Relaxed structures: In2Al2PAs3

In In2Al2PAs3, one P atom in 4 was replaced by Si, Ge or Se. All runs used one cell of 32 atoms, in which the atoms and the lattice relaxed.

In2Al2PAs3 (P-4m2), relaxed in r2SCAN+D3(BJ)-ATM:
{"group": "P-4m2", "cell": {"a": 4.112, "c": 11.648}, "sites": [["Al", "2g", 0, 0.5, 0.6182], ["As", "1d", 0, 0, 0.5], ["As", "2f", 0.5, 0.5, 0.2659], ["In", "2g", 0, 0.5, 0.128], ["P", "1a", 0, 0, 0]]}

In2Al2PAs3 (P-4m2), relaxed in HISS:
{"group": "P-4m2", "cell": {"a": 4.104, "c": 11.636}, "sites": [["Al", "2g", 0, 0.5, 0.6188], ["As", "1d", 0, 0, 0.5], ["As", "2f", 0.5, 0.5, 0.2644], ["In", "2g", 0, 0.5, 0.1274], ["P", "1a", 0, 0, 0]]}

Si substituting for P in In2Al2PAs3 (P-4m2), 1 in 4, spin-polarized, relaxed in r2SCAN:
{"group": "I-4m2", "cell": {"a": 8.225, "c": 23.652}, "sites": [["Al", "8i", 0, 0.2479, 0.3079], ["Al", "8i", 0, 0.2514, 0.8097], ["As", "2c", 0, 0.5, 0.25], ["As", "2d", 0, 0.5, 0.75], ["As", "4e", 0, 0, 0.2483], ["As", "16j", 0.2479, 0.2481, 0.3665], ["In", "8i", 0, 0.2486, 0.0654], ["In", "8i", 0, 0.2505, 0.5635], ["P", "2b", 0, 0, 0.5], ["P", "4f", 0, 0.5, 0.0005], ["Si", "2a", 0, 0, 0]]}

Si substituting for P in In2Al2PAs3 (P-4m2), 1 in 4, spin-polarized, relaxed in PBEsol:
{"group": "I-4m2", "cell": {"a": 8.209, "c": 23.564}, "sites": [["Al", "8i", 0, 0.2476, 0.3079], ["Al", "8i", 0, 0.2516, 0.81], ["As", "2c", 0, 0.5, 0.25], ["As", "2d", 0, 0.5, 0.75], ["As", "4e", 0, 0, 0.248], ["As", "16j", 0.2476, 0.248, 0.3669], ["In", "8i", 0, 0.2487, 0.0652], ["In", "8i", 0, 0.2507, 0.5632], ["P", "2b", 0, 0, 0.5], ["P", "4f", 0, 0.5, 0.0006], ["Si", "2a", 0, 0, 0]]}

Si substituting for P in In2Al2PAs3 (P-4m2), 1 in 4, spin-polarized, relaxed in r2SCAN+D3(BJ)-ATM:
{"group": "I-4m2", "cell": {"a": 8.194, "c": 23.568}, "sites": [["Al", "8i", 0, 0.2478, 0.3079], ["Al", "8i", 0, 0.2514, 0.8097], ["As", "2c", 0, 0.5, 0.25], ["As", "2d", 0, 0.5, 0.75], ["As", "4e", 0, 0, 0.2482], ["As", "16j", 0.2478, 0.248, 0.3664], ["In", "8i", 0, 0.2486, 0.0655], ["In", "8i", 0, 0.2506, 0.5635], ["P", "2b", 0, 0, 0.5], ["P", "4f", 0, 0.5, 0.0006], ["Si", "2a", 0, 0, 0]]}

Ge substituting for P in In2Al2PAs3 (P-4m2), 1 in 4, spin-polarized, relaxed in r2SCAN:
{"group": "I-4m2", "cell": {"a": 8.231, "c": 23.68}, "sites": [["Al", "8i", 0, 0.2474, 0.3076], ["Al", "8i", 0, 0.2516, 0.8097], ["As", "2c", 0, 0.5, 0.25], ["As", "2d", 0, 0.5, 0.75], ["As", "4e", 0, 0, 0.2479], ["As", "16j", 0.2472, 0.2475, 0.6338], ["Ge", "2a", 0, 0, 0], ["In", "8i", 0, 0.2502, 0.5636], ["In", "8i", 0, 0.2513, 0.0665], ["P", "2b", 0, 0, 0.5], ["P", "4f", 0, 0.5, 0.0004]]}

Ge substituting for P in In2Al2PAs3 (P-4m2), 1 in 4, spin-polarized, relaxed in PBEsol:
{"group": "I-4m2", "cell": {"a": 8.216, "c": 23.587}, "sites": [["Al", "8i", 0, 0.247, 0.3076], ["Al", "8i", 0, 0.2519, 0.81], ["As", "2c", 0, 0.5, 0.25], ["As", "2d", 0, 0.5, 0.75], ["As", "4e", 0, 0, 0.2476], ["As", "16j", 0.247, 0.2473, 0.6334], ["Ge", "2a", 0, 0, 0], ["In", "8i", 0, 0.2503, 0.5632], ["In", "8i", 0, 0.2516, 0.0662], ["P", "2b", 0, 0, 0.5], ["P", "4f", 0, 0.5, 0.0005]]}

Ge substituting for P in In2Al2PAs3 (P-4m2), 1 in 4, spin-polarized, relaxed in r2SCAN+D3(BJ)-ATM:
{"group": "I-4m2", "cell": {"a": 8.2, "c": 23.595}, "sites": [["Al", "8i", 0, 0.2473, 0.3075], ["Al", "8i", 0, 0.2517, 0.8097], ["As", "2c", 0, 0.5, 0.25], ["As", "2d", 0, 0.5, 0.75], ["As", "4e", 0, 0, 0.2479], ["As", "16j", 0.2471, 0.2475, 0.6338], ["Ge", "2a", 0, 0, 0], ["In", "8i", 0, 0.2502, 0.5635], ["In", "8i", 0, 0.2513, 0.0665], ["P", "2b", 0, 0, 0.5], ["P", "4f", 0, 0.5, 0.0004]]}

Se substituting for P in In2Al2PAs3 (P-4m2), 1 in 4, relaxed in r2SCAN:
{"group": "I-4m2", "cell": {"a": 8.298, "c": 23.46}, "sites": [["Al", "8i", 0, 0.2488, 0.3079], ["Al", "8i", 0, 0.2508, 0.8089], ["As", "2c", 0, 0.5, 0.25], ["As", "2d", 0, 0.5, 0.75], ["As", "4e", 0, 0, 0.2489], ["As", "16j", 0.2466, 0.2491, 0.6339], ["In", "8i", 0, 0.2485, 0.5638], ["In", "8i", 0, 0.264, 0.0682], ["P", "2b", 0, 0, 0.5], ["P", "4f", 0, 0.5, 0.5007], ["Se", "2a", 0, 0, 0]]}

Se substituting for P in In2Al2PAs3 (P-4m2), 1 in 4, relaxed in PBEsol:
{"group": "I-4m2", "cell": {"a": 8.286, "c": 23.345}, "sites": [["Al", "8i", 0, 0.249, 0.3081], ["Al", "8i", 0, 0.2507, 0.8089], ["As", "2c", 0, 0.5, 0.25], ["As", "2d", 0, 0.5, 0.75], ["As", "4e", 0, 0, 0.249], ["As", "16j", 0.2465, 0.2492, 0.6336], ["In", "8i", 0, 0.2483, 0.5636], ["In", "8i", 0, 0.2642, 0.068], ["P", "2b", 0, 0, 0.5], ["P", "4f", 0, 0.5, 0.5009], ["Se", "2a", 0, 0, 0]]}

Se substituting for P in In2Al2PAs3 (P-4m2), 1 in 4, relaxed in r2SCAN+D3(BJ)-ATM:
{"group": "I-4m2", "cell": {"a": 8.268, "c": 23.348}, "sites": [["Al", "8i", 0, 0.2487, 0.3079], ["Al", "8i", 0, 0.2507, 0.8088], ["As", "2c", 0, 0.5, 0.25], ["As", "2d", 0, 0.5, 0.75], ["As", "4e", 0, 0, 0.2488], ["As", "16j", 0.2466, 0.2491, 0.6339], ["In", "8i", 0, 0.2484, 0.5638], ["In", "8i", 0, 0.264, 0.0683], ["P", "2b", 0, 0, 0.5], ["P", "4f", 0, 0.5, 0.5007], ["Se", "2a", 0, 0, 0]]}

Se substituting for P in In2Al2PAs3 (P-4m2), 1 in 4, relaxed in HSE06:
{"group": "I-4m2", "cell": {"a": 8.298, "c": 23.491}, "sites": [["Al", "8i", 0, 0.2487, 0.308], ["Al", "8i", 0, 0.2506, 0.809], ["As", "2c", 0, 0.5, 0.25], ["As", "2d", 0, 0.5, 0.75], ["As", "4e", 0, 0, 0.2488], ["As", "16j", 0.2466, 0.2491, 0.6336], ["In", "8i", 0, 0.2485, 0.5636], ["In", "8i", 0, 0.2638, 0.068], ["P", "2b", 0, 0, 0.5], ["P", "4f", 0, 0.5, 0.5006], ["Se", "2a", 0, 0, 0]]}
